Computed properties of CeAgCuAs2 (P4/nmm)

This crystal was built from CeAgCuSb2 (P4/nmm; itself made from CeCu2Sb2 by substitution) by replacing Sb by As.

Structure relaxed by PBEsol in the program VASP. Also run on that structure: SCAN (VASP). Relaxed separately: the machine-learned potential SevenNet-l3i5.

Computing times, on virtual CPUs of a shared server
Method | k-points | One run
PBEsol (VASP) | 7×7×3 | 4.1 min on 8 CPUs
SCAN (VASP) | 7×7×3 | 15 min on 6 CPUs
SevenNet-l3i5 | n/a | under 1 s on 1 CPU
One run is the wall time to compute the 10-atom cell from scratch, at fixed geometry with those k-points, plus any analysis of its bands, orbitals and charges, which differs between methods.

The density of states is a broadened average over interpolated bands, and can be 20% or more from the value at the Fermi level itself. The spins were started parallel, and another order may lie lower.

The crystal is tetragonal (P4/nmm). Its primitive cell in POSCAR format:
CeAgCuAs2
1.0
4.3582 0 0
0 4.3582 0
0 0 9.9112
Cu Ag As Ce
2 2 4 2
Direct
0.5 0 0.3907
0 0.5 0.6093
0 0 0
0.5 0.5 0
0.5 0 0.1567
0 0.5 0.8433
0 0 0.5
0.5 0.5 0.5
0.5 0 0.7298
0 0.5 0.2702

Property | PBEsol | SevenNet-l3i5 | SCAN
Formation energy (eV/atom) | −0.531 | −0.564 | n/a
Spin moment per atom (μB) | 0.18 | n/a | 0.21
Volume per atom (Å³) | 18.83 | 19.73 | n/a
Bulk modulus (GPa) | n/a | 80 | n/a
Density of states at E_F (states/eV per atom) | 1.52 | n/a | 1.16

It has no band gap in PBEsol, and the states at the Fermi level are mainly Ce f. In GPAW, PBEsol gives a density of states at E_F of 1.68 states/eV per atom. Local-orbital PBE in the program CP2K has no result, as it didn't converge within the allowed steps.

At 0 K, SevenNet-l3i5 finds no imaginary vibration in a supercell of 40 atoms.